Relaxed structures: Rn

In pure Rn, every Rn atom was replaced by Ne, Ar or Kr. Each began in the structure of Rn, and the atoms and the lattice relaxed within its symmetry.

Rn (Fm-3m), relaxed in HSE06+D3 (VASP):
{"group": "Fm-3m", "cell": {"a": 6.757}, "sites": [["Rn", "4a", 0, 0, 0]]}

Rn (Fm-3m), relaxed in r2SCAN+D4 (our DFT code):
{"group": "Fm-3m", "cell": {"a": 6.459}, "sites": [["Rn", "4a", 0, 0, 0]]}

Ne (Fm-3m), relaxed in r2SCAN+D4 (our DFT code):
{"group": "Fm-3m", "cell": {"a": 4.109}, "sites": [["Ne", "4a", 0, 0, 0]]}

Ar (Fm-3m), relaxed in HSE06+D3 (VASP):
{"group": "Fm-3m", "cell": {"a": 5.588}, "sites": [["Ar", "4a", 0, 0, 0]]}

Ar (Fm-3m), relaxed in r2SCAN+D4 (our DFT code):
{"group": "Fm-3m", "cell": {"a": 5.316}, "sites": [["Ar", "4a", 0, 0, 0]]}

Kr (Fm-3m), relaxed in r2SCAN+D4 (our DFT code):
{"group": "Fm-3m", "cell": {"a": 5.727}, "sites": [["Kr", "4a", 0, 0, 0]]}
